Relaxed structures: Ru3RhAl4

In Ru3RhAl4, one Al atom in 16 (next to 4 Rh and 4 Ru) was replaced by Zn, Cd or Sn. All runs used one cell of 32 atoms, in which the atoms and the lattice relaxed.

Ru3RhAl4 (P4/mmm), relaxed in rVV10 (our DFT code):
{"group": "P4/mmm", "cell": {"a": 3.014, "c": 12.095}, "sites": [["Al", "2h", 0.5, 0.5, 0.1245], ["Al", "2h", 0.5, 0.5, 0.3722], ["Rh", "1b", 0, 0, 0.5], ["Ru", "1a", 0, 0, 0], ["Ru", "2g", 0, 0, 0.2497]]}

Ru3RhAl4 (P4/mmm), relaxed in r2SCAN+SOC (our DFT code):
{"group": "P4/mmm", "cell": {"a": 2.977, "c": 11.956}, "sites": [["Al", "2h", 0.5, 0.5, 0.1245], ["Al", "2h", 0.5, 0.5, 0.3723], ["Rh", "1b", 0, 0, 0.5], ["Ru", "1a", 0, 0, 0], ["Ru", "2g", 0, 0, 0.2499]]}

Ru3RhAl4 (P4/mmm), relaxed in HSE06 (our DFT code):
{"group": "P4/mmm", "cell": {"a": 2.97, "c": 11.889}, "sites": [["Al", "2h", 0.5, 0.5, 0.1243], ["Al", "2h", 0.5, 0.5, 0.3709], ["Rh", "1b", 0, 0, 0.5], ["Ru", "1a", 0, 0, 0], ["Ru", "2g", 0, 0, 0.2505]]}

Ru3RhAl4 (P4/mmm), relaxed in HISS (our DFT code):
{"group": "P4/mmm", "cell": {"a": 2.959, "c": 11.85}, "sites": [["Al", "2h", 0.5, 0.5, 0.1242], ["Al", "2h", 0.5, 0.5, 0.37], ["Rh", "1b", 0, 0, 0.5], ["Ru", "1a", 0, 0, 0], ["Ru", "2g", 0, 0, 0.2507]]}

Zn substituting for Al (next to 4 Rh and 4 Ru) in Ru3RhAl4 (P4/mmm), 1 in 16, relaxed in r2SCAN (our DFT code):
{"group": "I4mm", "cell": {"a": 5.955, "c": 23.908}, "sites": [["Al", "2a", 0, 0, 0.0633], ["Al", "2a", 0, 0, 0.1878], ["Al", "2a", 0, 0, 0.3118], ["Al", "2a", 0, 0, 0.5635], ["Al", "2a", 0, 0, 0.6874], ["Al", "2a", 0, 0, 0.8126], ["Al", "2a", 0, 0, 0.936], ["Al", "4b", 0, 0.5, 0.0637], ["Al", "4b", 0, 0.5, 0.1877], ["Al", "4b", 0, 0.5, 0.312], ["Al", "4b", 0, 0.5, 0.4365], ["Rh", "8c", 0.2486, 0.2486, 0.0004], ["Ru", "8c", 0.2496, 0.2496, 0.3746], ["Ru", "8c", 0.2496, 0.2496, 0.7499], ["Ru", "8c", 0.2497, 0.2497, 0.1252], ["Zn", "2a", 0, 0, 0.4375]]}

Zn substituting for Al (next to 4 Rh and 4 Ru) in Ru3RhAl4 (P4/mmm), 1 in 16, relaxed in PBEsol (VASP):
{"group": "I4mm", "cell": {"a": 5.942, "c": 23.86}, "sites": [["Al", "2a", 0, 0, 0.0633], ["Al", "2a", 0, 0, 0.1877], ["Al", "2a", 0, 0, 0.3119], ["Al", "2a", 0, 0, 0.5633], ["Al", "2a", 0, 0, 0.6875], ["Al", "2a", 0, 0, 0.8125], ["Al", "2a", 0, 0, 0.9361], ["Al", "4b", 0, 0.5, 0.0636], ["Al", "4b", 0, 0.5, 0.1876], ["Al", "4b", 0, 0.5, 0.3121], ["Al", "4b", 0, 0.5, 0.4366], ["Rh", "8c", 0.2486, 0.2486, 0.0003], ["Ru", "8c", 0.2496, 0.2496, 0.3745], ["Ru", "8c", 0.2497, 0.2497, 0.7499], ["Ru", "8c", 0.2498, 0.2498, 0.1253], ["Zn", "2a", 0, 0, 0.4375]]}

Zn substituting for Al (next to 4 Rh and 4 Ru) in Ru3RhAl4 (P4/mmm), 1 in 16, relaxed in rVV10 (our DFT code):
{"group": "I4mm", "cell": {"a": 6.031, "c": 24.201}, "sites": [["Al", "2a", 0, 0, 0.0636], ["Al", "2a", 0, 0, 0.1877], ["Al", "2a", 0, 0, 0.3119], ["Al", "2a", 0, 0, 0.5635], ["Al", "2a", 0, 0, 0.6876], ["Al", "2a", 0, 0, 0.8123], ["Al", "2a", 0, 0, 0.936], ["Al", "4b", 0, 0.5, 0.0638], ["Al", "4b", 0, 0.5, 0.1877], ["Al", "4b", 0, 0.5, 0.312], ["Al", "4b", 0, 0.5, 0.4364], ["Rh", "8c", 0.2482, 0.2482, 0.0005], ["Ru", "8c", 0.2497, 0.2497, 0.7499], ["Ru", "8c", 0.2499, 0.2499, 0.8744], ["Ru", "8c", 0.2499, 0.2499, 0.1253], ["Zn", "2a", 0, 0, 0.4374]]}

Zn substituting for Al (next to 4 Rh and 4 Ru) in Ru3RhAl4 (P4/mmm), 1 in 16, relaxed in r2SCAN+SOC (our DFT code):
{"group": "I4mm", "cell": {"a": 5.955, "c": 23.911}, "sites": [["Al", "2a", 0, 0, 0.0633], ["Al", "2a", 0, 0, 0.1878], ["Al", "2a", 0, 0, 0.3117], ["Al", "2a", 0, 0, 0.5635], ["Al", "2a", 0, 0, 0.6874], ["Al", "2a", 0, 0, 0.8126], ["Al", "2a", 0, 0, 0.936], ["Al", "4b", 0, 0.5, 0.0637], ["Al", "4b", 0, 0.5, 0.1877], ["Al", "4b", 0, 0.5, 0.312], ["Al", "4b", 0, 0.5, 0.4365], ["Rh", "8c", 0.2486, 0.2486, 0.0004], ["Ru", "8c", 0.2495, 0.2495, 0.7499], ["Ru", "8c", 0.2495, 0.2495, 0.3746], ["Ru", "8c", 0.2497, 0.2497, 0.1252], ["Zn", "2a", 0, 0, 0.4375]]}

Zn substituting for Al (next to 4 Rh and 4 Ru) in Ru3RhAl4 (P4/mmm), 1 in 16, relaxed in HSE06 (our DFT code):
{"group": "I4mm", "cell": {"a": 5.937, "c": 23.831}, "sites": [["Al", "2a", 0, 0, 0.0643], ["Al", "2a", 0, 0, 0.1877], ["Al", "2a", 0, 0, 0.3118], ["Al", "2a", 0, 0, 0.5642], ["Al", "2a", 0, 0, 0.6876], ["Al", "2a", 0, 0, 0.812], ["Al", "2a", 0, 0, 0.9351], ["Al", "4b", 0, 0.5, 0.0646], ["Al", "4b", 0, 0.5, 0.1877], ["Al", "4b", 0, 0.5, 0.3117], ["Al", "4b", 0, 0.5, 0.4358], ["Rh", "8c", 0.2478, 0.2478, 0.0006], ["Ru", "8c", 0.2497, 0.2497, 0.7498], ["Ru", "8c", 0.2499, 0.2499, 0.125], ["Ru", "8c", 0.25, 0.25, 0.3747], ["Zn", "2a", 0, 0, 0.4374]]}

Zn substituting for Al (next to 4 Rh and 4 Ru) in Ru3RhAl4 (P4/mmm), 1 in 16, relaxed in HISS (our DFT code):
{"group": "I4mm", "cell": {"a": 5.917, "c": 23.742}, "sites": [["Al", "2a", 0, 0, 0.0648], ["Al", "2a", 0, 0, 0.1879], ["Al", "2a", 0, 0, 0.3117], ["Al", "2a", 0, 0, 0.5646], ["Al", "2a", 0, 0, 0.6878], ["Al", "2a", 0, 0, 0.8121], ["Al", "2a", 0, 0, 0.9345], ["Al", "4b", 0, 0.5, 0.065], ["Al", "4b", 0, 0.5, 0.1878], ["Al", "4b", 0, 0.5, 0.3117], ["Al", "4b", 0, 0.5, 0.4353], ["Rh", "8c", 0.2478, 0.2478, 0.0005], ["Ru", "8c", 0.2497, 0.2497, 0.7498], ["Ru", "8c", 0.2499, 0.2499, 0.1248], ["Ru", "8c", 0.25, 0.25, 0.3748], ["Zn", "2a", 0, 0, 0.4371]]}

Cd substituting for Al (next to 4 Rh and 4 Ru) in Ru3RhAl4 (P4/mmm), 1 in 16, relaxed in r2SCAN (our DFT code):
{"group": "I4mm", "cell": {"a": 5.985, "c": 24.017}, "sites": [["Al", "2a", 0, 0, 0.0655], ["Al", "2a", 0, 0, 0.1874], ["Al", "2a", 0, 0, 0.3116], ["Al", "2a", 0, 0, 0.5644], ["Al", "2a", 0, 0, 0.6879], ["Al", "2a", 0, 0, 0.8098], ["Al", "2a", 0, 0, 0.9364], ["Al", "4b", 0, 0.5, 0.0648], ["Al", "4b", 0, 0.5, 0.1877], ["Al", "4b", 0, 0.5, 0.3108], ["Al", "4b", 0, 0.5, 0.4362], ["Cd", "2a", 0, 0, 0.4379], ["Rh", "8c", 0.2435, 0.2435, 0.0022], ["Ru", "8c", 0.2447, 0.2447, 0.8727], ["Ru", "8c", 0.2493, 0.2493, 0.2493], ["Ru", "8c", 0.2495, 0.2495, 0.6259]]}

Cd substituting for Al (next to 4 Rh and 4 Ru) in Ru3RhAl4 (P4/mmm), 1 in 16, relaxed in PBEsol (VASP):
{"group": "I4mm", "cell": {"a": 5.973, "c": 23.966}, "sites": [["Al", "2a", 0, 0, 0.0656], ["Al", "2a", 0, 0, 0.1873], ["Al", "2a", 0, 0, 0.3119], ["Al", "2a", 0, 0, 0.564], ["Al", "2a", 0, 0, 0.6879], ["Al", "2a", 0, 0, 0.8096], ["Al", "2a", 0, 0, 0.9366], ["Al", "4b", 0, 0.5, 0.0646], ["Al", "4b", 0, 0.5, 0.1877], ["Al", "4b", 0, 0.5, 0.3109], ["Al", "4b", 0, 0.5, 0.4364], ["Cd", "2a", 0, 0, 0.4378], ["Rh", "8c", 0.2434, 0.2434, 0.0022], ["Ru", "8c", 0.2444, 0.2444, 0.8726], ["Ru", "8c", 0.2491, 0.2491, 0.2493], ["Ru", "8c", 0.2494, 0.2494, 0.6259]]}

Cd substituting for Al (next to 4 Rh and 4 Ru) in Ru3RhAl4 (P4/mmm), 1 in 16, relaxed in rVV10 (our DFT code):
{"group": "I4mm", "cell": {"a": 6.061, "c": 24.316}, "sites": [["Al", "2a", 0, 0, 0.0659], ["Al", "2a", 0, 0, 0.1873], ["Al", "2a", 0, 0, 0.3118], ["Al", "2a", 0, 0, 0.5642], ["Al", "2a", 0, 0, 0.688], ["Al", "2a", 0, 0, 0.8094], ["Al", "2a", 0, 0, 0.9365], ["Al", "4b", 0, 0.5, 0.0648], ["Al", "4b", 0, 0.5, 0.1877], ["Al", "4b", 0, 0.5, 0.3108], ["Al", "4b", 0, 0.5, 0.4361], ["Cd", "2a", 0, 0, 0.4378], ["Rh", "8c", 0.2432, 0.2432, 0.0023], ["Ru", "8c", 0.2441, 0.2441, 0.8725], ["Ru", "8c", 0.2492, 0.2492, 0.2493], ["Ru", "8c", 0.2493, 0.2493, 0.626]]}

Cd substituting for Al (next to 4 Rh and 4 Ru) in Ru3RhAl4 (P4/mmm), 1 in 16, relaxed in r2SCAN+SOC (our DFT code):
{"group": "I4mm", "cell": {"a": 5.985, "c": 24.021}, "sites": [["Al", "2a", 0, 0, 0.0655], ["Al", "2a", 0, 0, 0.1874], ["Al", "2a", 0, 0, 0.3116], ["Al", "2a", 0, 0, 0.5643], ["Al", "2a", 0, 0, 0.6878], ["Al", "2a", 0, 0, 0.8099], ["Al", "2a", 0, 0, 0.9364], ["Al", "4b", 0, 0.5, 0.0647], ["Al", "4b", 0, 0.5, 0.1877], ["Al", "4b", 0, 0.5, 0.3109], ["Al", "4b", 0, 0.5, 0.4362], ["Cd", "2a", 0, 0, 0.438], ["Rh", "8c", 0.2435, 0.2435, 0.0022], ["Ru", "8c", 0.2448, 0.2448, 0.8727], ["Ru", "8c", 0.2495, 0.2495, 0.2493], ["Ru", "8c", 0.2495, 0.2495, 0.6259]]}

Cd substituting for Al (next to 4 Rh and 4 Ru) in Ru3RhAl4 (P4/mmm), 1 in 16, relaxed in HSE06 (our DFT code):
{"group": "I4mm", "cell": {"a": 5.966, "c": 23.936}, "sites": [["Al", "2a", 0, 0, 0.0664], ["Al", "2a", 0, 0, 0.1873], ["Al", "2a", 0, 0, 0.3117], ["Al", "2a", 0, 0, 0.565], ["Al", "2a", 0, 0, 0.6881], ["Al", "2a", 0, 0, 0.8093], ["Al", "2a", 0, 0, 0.9355], ["Al", "4b", 0, 0.5, 0.0656], ["Al", "4b", 0, 0.5, 0.1878], ["Al", "4b", 0, 0.5, 0.3106], ["Al", "4b", 0, 0.5, 0.4354], ["Cd", "2a", 0, 0, 0.4379], ["Rh", "8c", 0.2429, 0.2429, 0.0022], ["Ru", "8c", 0.2447, 0.2447, 0.8729], ["Ru", "8c", 0.2491, 0.2491, 0.2493], ["Ru", "8c", 0.2493, 0.2493, 0.6256]]}

Cd substituting for Al (next to 4 Rh and 4 Ru) in Ru3RhAl4 (P4/mmm), 1 in 16, relaxed in HISS (our DFT code):
{"group": "I4mm", "cell": {"a": 5.948, "c": 23.838}, "sites": [["Al", "2a", 0, 0, 0.0668], ["Al", "2a", 0, 0, 0.1875], ["Al", "2a", 0, 0, 0.3113], ["Al", "2a", 0, 0, 0.5656], ["Al", "2a", 0, 0, 0.6884], ["Al", "2a", 0, 0, 0.8093], ["Al", "2a", 0, 0, 0.9347], ["Al", "4b", 0, 0.5, 0.0661], ["Al", "4b", 0, 0.5, 0.188], ["Al", "4b", 0, 0.5, 0.3104], ["Al", "4b", 0, 0.5, 0.4348], ["Cd", "2a", 0, 0, 0.4379], ["Rh", "8c", 0.2426, 0.2426, 0.0022], ["Ru", "8c", 0.245, 0.245, 0.8731], ["Ru", "8c", 0.2491, 0.2491, 0.2493], ["Ru", "8c", 0.2494, 0.2494, 0.6254]]}

Sn substituting for Al (next to 4 Rh and 4 Ru) in Ru3RhAl4 (P4/mmm), 1 in 16, relaxed in r2SCAN (our DFT code):
{"group": "I4mm", "cell": {"a": 5.99, "c": 23.999}, "sites": [["Al", "2a", 0, 0, 0.0661], ["Al", "2a", 0, 0, 0.1877], ["Al", "2a", 0, 0, 0.3105], ["Al", "2a", 0, 0, 0.5661], ["Al", "2a", 0, 0, 0.6879], ["Al", "2a", 0, 0, 0.8103], ["Al", "2a", 0, 0, 0.9358], ["Al", "4b", 0, 0.5, 0.0653], ["Al", "4b", 0, 0.5, 0.1878], ["Al", "4b", 0, 0.5, 0.3112], ["Al", "4b", 0, 0.5, 0.4353], ["Rh", "8c", 0.2457, 0.2457, 0.0014], ["Ru", "8c", 0.2464, 0.2464, 0.8736], ["Ru", "8c", 0.2498, 0.2498, 0.2494], ["Ru", "8c", 0.2499, 0.2499, 0.6256], ["Sn", "2a", 0, 0, 0.4367]]}

Sn substituting for Al (next to 4 Rh and 4 Ru) in Ru3RhAl4 (P4/mmm), 1 in 16, relaxed in PBEsol (VASP):
{"group": "I4mm", "cell": {"a": 5.978, "c": 23.944}, "sites": [["Al", "2a", 0, 0, 0.0659], ["Al", "2a", 0, 0, 0.1876], ["Al", "2a", 0, 0, 0.3106], ["Al", "2a", 0, 0, 0.5658], ["Al", "2a", 0, 0, 0.6878], ["Al", "2a", 0, 0, 0.8103], ["Al", "2a", 0, 0, 0.936], ["Al", "4b", 0, 0.5, 0.0651], ["Al", "4b", 0, 0.5, 0.1877], ["Al", "4b", 0, 0.5, 0.3113], ["Al", "4b", 0, 0.5, 0.4356], ["Rh", "8c", 0.2457, 0.2457, 0.0014], ["Ru", "8c", 0.2462, 0.2462, 0.8736], ["Ru", "8c", 0.2498, 0.2498, 0.2494], ["Ru", "8c", 0.2498, 0.2498, 0.6256], ["Sn", "2a", 0, 0, 0.4367]]}

Sn substituting for Al (next to 4 Rh and 4 Ru) in Ru3RhAl4 (P4/mmm), 1 in 16, relaxed in rVV10 (our DFT code):
{"group": "I4mm", "cell": {"a": 6.068, "c": 24.285}, "sites": [["Al", "2a", 0, 0, 0.0663], ["Al", "2a", 0, 0, 0.1877], ["Al", "2a", 0, 0, 0.3104], ["Al", "2a", 0, 0, 0.5661], ["Al", "2a", 0, 0, 0.6878], ["Al", "2a", 0, 0, 0.8101], ["Al", "2a", 0, 0, 0.9358], ["Al", "4b", 0, 0.5, 0.0653], ["Al", "4b", 0, 0.5, 0.1878], ["Al", "4b", 0, 0.5, 0.3112], ["Al", "4b", 0, 0.5, 0.4353], ["Rh", "8c", 0.2453, 0.2453, 0.0015], ["Ru", "8c", 0.246, 0.246, 0.8734], ["Ru", "8c", 0.2499, 0.2499, 0.6257], ["Ru", "8c", 0.25, 0.25, 0.2494], ["Sn", "2a", 0, 0, 0.4367]]}

Sn substituting for Al (next to 4 Rh and 4 Ru) in Ru3RhAl4 (P4/mmm), 1 in 16, relaxed in r2SCAN+SOC (our DFT code):
{"group": "I4mm", "cell": {"a": 5.99, "c": 23.996}, "sites": [["Al", "2a", 0, 0, 0.066], ["Al", "2a", 0, 0, 0.1877], ["Al", "2a", 0, 0, 0.3105], ["Al", "2a", 0, 0, 0.5661], ["Al", "2a", 0, 0, 0.6878], ["Al", "2a", 0, 0, 0.8103], ["Al", "2a", 0, 0, 0.9358], ["Al", "4b", 0, 0.5, 0.0653], ["Al", "4b", 0, 0.5, 0.1878], ["Al", "4b", 0, 0.5, 0.3112], ["Al", "4b", 0, 0.5, 0.4353], ["Rh", "8c", 0.2457, 0.2457, 0.0014], ["Ru", "8c", 0.2464, 0.2464, 0.8736], ["Ru", "8c", 0.2499, 0.2499, 0.6255], ["Ru", "8c", 0.2499, 0.2499, 0.2494], ["Sn", "2a", 0, 0, 0.4367]]}

Sn substituting for Al (next to 4 Rh and 4 Ru) in Ru3RhAl4 (P4/mmm), 1 in 16, relaxed in HSE06 (our DFT code):
{"group": "I4mm", "cell": {"a": 5.974, "c": 23.887}, "sites": [["Al", "2a", 0, 0, 0.0666], ["Al", "2a", 0, 0, 0.1879], ["Al", "2a", 0, 0, 0.3102], ["Al", "2a", 0, 0, 0.5668], ["Al", "2a", 0, 0, 0.6881], ["Al", "2a", 0, 0, 0.8102], ["Al", "2a", 0, 0, 0.935], ["Al", "4b", 0, 0.5, 0.0659], ["Al", "4b", 0, 0.5, 0.188], ["Al", "4b", 0, 0.5, 0.311], ["Al", "4b", 0, 0.5, 0.4345], ["Rh", "8c", 0.2456, 0.2456, 0.0013], ["Ru", "8c", 0.2466, 0.2466, 0.8739], ["Ru", "8c", 0.2498, 0.2498, 0.2495], ["Ru", "8c", 0.2499, 0.2499, 0.6252], ["Sn", "2a", 0, 0, 0.4365]]}

Sn substituting for Al (next to 4 Rh and 4 Ru) in Ru3RhAl4 (P4/mmm), 1 in 16, relaxed in HISS (our DFT code):
{"group": "I4mm", "cell": {"a": 5.96, "c": 23.748}, "sites": [["Al", "2a", 0, 0, 0.0669], ["Al", "2a", 0, 0, 0.1882], ["Al", "2a", 0, 0, 0.3098], ["Al", "2a", 0, 0, 0.5671], ["Al", "2a", 0, 0, 0.6883], ["Al", "2a", 0, 0, 0.8101], ["Al", "2a", 0, 0, 0.9346], ["Al", "4b", 0, 0.5, 0.0663], ["Al", "4b", 0, 0.5, 0.1882], ["Al", "4b", 0, 0.5, 0.3108], ["Al", "4b", 0, 0.5, 0.4342], ["Rh", "8c", 0.2457, 0.2457, 0.0012], ["Ru", "8c", 0.2469, 0.2469, 0.8741], ["Ru", "8c", 0.25, 0.25, 0.7496], ["Ru", "8c", 0.25, 0.25, 0.6251], ["Sn", "2a", 0, 0, 0.4364]]}
